Relaxed structures: Sr2CaCu2

In Sr2CaCu2, one Ca atom in 6 was replaced by Y, Cd or La. All runs used one cell of 30 atoms, in which the atoms and the lattice relaxed.

Sr2CaCu2 (P4/mbm), relaxed in N12 (VASP):
{"group": "P4/mbm", "cell": {"a": 8.08, "c": 4.523}, "sites": [["Ca", "2b", 0, 0, 0.5], ["Cu", "4h", 0.1128, 0.3872, 0.5], ["Sr", "4g", 0.1699, 0.6699, 0]]}

Sr2CaCu2 (P4/mbm), relaxed in HSE06 (our DFT code):
{"group": "P4/mbm", "cell": {"a": 8.27, "c": 4.591}, "sites": [["Ca", "2b", 0, 0, 0.5], ["Cu", "4h", 0.1101, 0.3899, 0.5], ["Sr", "4g", 0.1707, 0.6707, 0]]}

Y substituting for Ca in Sr2CaCu2 (P4/mbm), 1 in 6, relaxed in r2SCAN (our DFT code):
{"group": "P4/m", "cell": {"a": 8.047, "c": 13.784}, "sites": [["Ca", "1c", 0.5, 0.5, 0], ["Ca", "2g", 0, 0, 0.3308], ["Ca", "2h", 0.5, 0.5, 0.3331], ["Cu", "4j", 0.0986, 0.3795, 0], ["Cu", "8l", 0.1084, 0.3923, 0.334], ["Sr", "4k", 0.1717, 0.6726, 0.5], ["Sr", "8l", 0.1719, 0.6728, 0.1667], ["Y", "1a", 0, 0, 0]]}

Y substituting for Ca in Sr2CaCu2 (P4/mbm), 1 in 6, relaxed in PBEsol (our DFT code):
{"group": "P4/m", "cell": {"a": 7.905, "c": 13.566}, "sites": [["Ca", "1c", 0.5, 0.5, 0], ["Ca", "2g", 0, 0, 0.3311], ["Ca", "2h", 0.5, 0.5, 0.3328], ["Cu", "4j", 0.1017, 0.3771, 0], ["Cu", "8l", 0.1108, 0.3899, 0.334], ["Sr", "4k", 0.1713, 0.6718, 0.5], ["Sr", "8l", 0.171, 0.6723, 0.1666], ["Y", "1a", 0, 0, 0]]}

Y substituting for Ca in Sr2CaCu2 (P4/mbm), 1 in 6, relaxed in N12 (VASP):
{"group": "P4/m", "cell": {"a": 8.032, "c": 13.622}, "sites": [["Ca", "1c", 0.5, 0.5, 0], ["Ca", "2g", 0, 0, 0.3315], ["Ca", "2h", 0.5, 0.5, 0.3331], ["Cu", "4j", 0.1056, 0.374, 0], ["Cu", "8l", 0.1136, 0.387, 0.3334], ["Sr", "4k", 0.1698, 0.6702, 0.5], ["Sr", "8l", 0.1694, 0.6707, 0.1665], ["Y", "1a", 0, 0, 0]]}

Y substituting for Ca in Sr2CaCu2 (P4/mbm), 1 in 6, relaxed in HSE06 (our DFT code):
{"group": "P4/m", "cell": {"a": 8.203, "c": 13.859}, "sites": [["Ca", "1c", 0.5, 0.5, 0], ["Ca", "2g", 0, 0, 0.3309], ["Ca", "2h", 0.5, 0.5, 0.3323], ["Cu", "4j", 0.1022, 0.3754, 0], ["Cu", "8l", 0.1114, 0.3896, 0.3338], ["Sr", "4k", 0.1712, 0.6713, 0.5], ["Sr", "8l", 0.1703, 0.6728, 0.1662], ["Y", "1a", 0, 0, 0]]}

Cd substituting for Ca in Sr2CaCu2 (P4/mbm), 1 in 6, relaxed in r2SCAN (our DFT code):
{"group": "P4/m", "cell": {"a": 8.084, "c": 13.484}, "sites": [["Ca", "1c", 0.5, 0.5, 0], ["Ca", "2g", 0, 0, 0.3391], ["Ca", "2h", 0.5, 0.5, 0.3231], ["Cd", "1a", 0, 0, 0], ["Cu", "4j", 0.112, 0.3958, 0], ["Cu", "8l", 0.1066, 0.3921, 0.3296], ["Sr", "4k", 0.1754, 0.6682, 0.5], ["Sr", "8l", 0.1653, 0.6838, 0.1588]]}

Cd substituting for Ca in Sr2CaCu2 (P4/mbm), 1 in 6, relaxed in PBEsol (our DFT code):
{"group": "P4/m", "cell": {"a": 7.938, "c": 13.279}, "sites": [["Ca", "1c", 0.5, 0.5, 0], ["Ca", "2g", 0, 0, 0.3383], ["Ca", "2h", 0.5, 0.5, 0.3237], ["Cd", "1a", 0, 0, 0], ["Cu", "4j", 0.1125, 0.3908, 0], ["Cu", "8l", 0.1095, 0.3897, 0.3299], ["Sr", "4k", 0.1747, 0.6679, 0.5], ["Sr", "8l", 0.165, 0.6822, 0.1593]]}

Cd substituting for Ca in Sr2CaCu2 (P4/mbm), 1 in 6, relaxed in N12 (VASP):
{"group": "P4/m", "cell": {"a": 8.039, "c": 13.391}, "sites": [["Ca", "1c", 0.5, 0.5, 0], ["Ca", "2g", 0, 0, 0.3377], ["Ca", "2h", 0.5, 0.5, 0.3236], ["Cd", "1a", 0, 0, 0], ["Cu", "4j", 0.1141, 0.3858, 0], ["Cu", "8l", 0.1128, 0.3868, 0.3297], ["Sr", "4k", 0.1737, 0.6667, 0.5], ["Sr", "8l", 0.164, 0.6803, 0.1599]]}

Cd substituting for Ca in Sr2CaCu2 (P4/mbm), 1 in 6, relaxed in HSE06 (our DFT code):
{"group": "P4/m", "cell": {"a": 8.247, "c": 13.549}, "sites": [["Ca", "1c", 0.5, 0.5, 0], ["Ca", "2g", 0, 0, 0.3392], ["Ca", "2h", 0.5, 0.5, 0.3225], ["Cd", "1a", 0, 0, 0], ["Cu", "4j", 0.1146, 0.3929, 0], ["Cu", "8l", 0.1098, 0.3889, 0.3296], ["Sr", "4k", 0.1745, 0.6673, 0.5], ["Sr", "8l", 0.1641, 0.6826, 0.1588]]}

La substituting for Ca in Sr2CaCu2 (P4/mbm), 1 in 6, relaxed in r2SCAN (our DFT code):
{"group": "P4/m", "cell": {"a": 8.065, "c": 13.844}, "sites": [["Ca", "1c", 0.5, 0.5, 0], ["Ca", "2g", 0, 0, 0.3306], ["Ca", "2h", 0.5, 0.5, 0.3355], ["Cu", "4j", 0.1024, 0.3863, 0], ["Cu", "8l", 0.1082, 0.3921, 0.3348], ["La", "1a", 0, 0, 0], ["Sr", "4k", 0.171, 0.6725, 0.5], ["Sr", "8l", 0.173, 0.6694, 0.1685]]}

La substituting for Ca in Sr2CaCu2 (P4/mbm), 1 in 6, relaxed in PBEsol (our DFT code):
{"group": "P4/m", "cell": {"a": 7.92, "c": 13.621}, "sites": [["Ca", "1c", 0.5, 0.5, 0], ["Ca", "2g", 0, 0, 0.3308], ["Ca", "2h", 0.5, 0.5, 0.335], ["Cu", "4j", 0.1054, 0.3834, 0], ["Cu", "8l", 0.1107, 0.3897, 0.3347], ["La", "1a", 0, 0, 0], ["Sr", "4k", 0.1706, 0.672, 0.5], ["Sr", "8l", 0.1724, 0.6695, 0.1682]]}

La substituting for Ca in Sr2CaCu2 (P4/mbm), 1 in 6, relaxed in N12 (VASP):
{"group": "P4/m", "cell": {"a": 8.058, "c": 13.664}, "sites": [["Ca", "1c", 0.5, 0.5, 0], ["Ca", "2g", 0, 0, 0.3314], ["Ca", "2h", 0.5, 0.5, 0.336], ["Cu", "4j", 0.1092, 0.3831, 0], ["Cu", "8l", 0.1136, 0.3865, 0.3345], ["La", "1a", 0, 0, 0], ["Sr", "4k", 0.1688, 0.6706, 0.5], ["Sr", "8l", 0.1714, 0.6671, 0.1686]]}

La substituting for Ca in Sr2CaCu2 (P4/mbm), 1 in 6, relaxed in HSE06 (our DFT code):
{"group": "P4/m", "cell": {"a": 8.229, "c": 13.908}, "sites": [["Ca", "1c", 0.5, 0.5, 0], ["Ca", "2g", 0, 0, 0.3303], ["Ca", "2h", 0.5, 0.5, 0.3352], ["Cu", "4j", 0.1047, 0.3826, 0], ["Cu", "8l", 0.1115, 0.3892, 0.3349], ["La", "1a", 0, 0, 0], ["Sr", "4k", 0.1702, 0.6713, 0.5], ["Sr", "8l", 0.1719, 0.6692, 0.1685]]}
